Computed properties of WNb2Ge2Si4 (C2/m)

WNb2Ge2Si4 was modelled from WMo2Ge2Si4 (C2/m; itself made from MoSi2 by substitution) by replacing Mo by Nb.

Method
We optimised the atoms and lattice with plane-wave r2SCAN in VASP, keeping the symmetry. For comparison we relaxed it with PBEsol (VASP) and the machine-learned potential PET-MAD-S 1.6.

Computing times, on virtual CPUs of a shared Intel Xeon server
Method | k-points | One run
r2SCAN (VASP) | 9×9×9 | not given
r2SCAN (GPAW) | 9×9×9 | 12 min on 8 CPUs
PBEsol (VASP) | 9×9×9 | not given
MS-B86bl (VASP) | 9×9×9 | not given
PET-MAD-S 1.6 | n/a | under 1 s on 1 CPU
One run is the wall time to compute the 9-atom cell from scratch, at fixed geometry with those k-points, plus any analysis of its bands, orbitals and charges, which differs between methods.

The density of states is a broadened average over interpolated bands, and can be 20% or more from the value at the Fermi level itself.

Properties
Formation energy (eV/atom): r2SCAN gives −0.288, PBEsol gives −0.429, PET-MAD-S 1.6 gives −0.291
Volume per atom (Å³): r2SCAN gives 14.75, PBEsol gives 14.60, PET-MAD-S 1.6 gives 14.68
Bulk modulus (GPa): PET-MAD-S 1.6 gives 160
Density of states at E_F (states/eV per atom): r2SCAN gives 0.26, PBEsol gives 0.27

It has no band gap in r2SCAN, and the states at the Fermi level are mainly Nb d and W d.

Stability
At 0 K, PET-MAD-S 1.6 finds no imaginary vibration in a supercell of 18 atoms.

Structure
data_WNb2Ge2Si4
_symmetry_space_group_name_H-M 'C2/m'
_symmetry_Int_Tables_number 12
_cell_length_a 12.819
_cell_length_b 3.29
_cell_length_c 8.148
_cell_angle_alpha 90
_cell_angle_beta 129.38
_cell_angle_gamma 90
loop_
_atom_site_label
_atom_site_fract_x
_atom_site_fract_y
_atom_site_fract_z
Si1 0.1617 0 0.4944
Si2 0.5031 0 0.1679
Ge1 0.1609 0 0.8252
Nb1 0.1661 0 0.1693
W1 0 0.5 0.5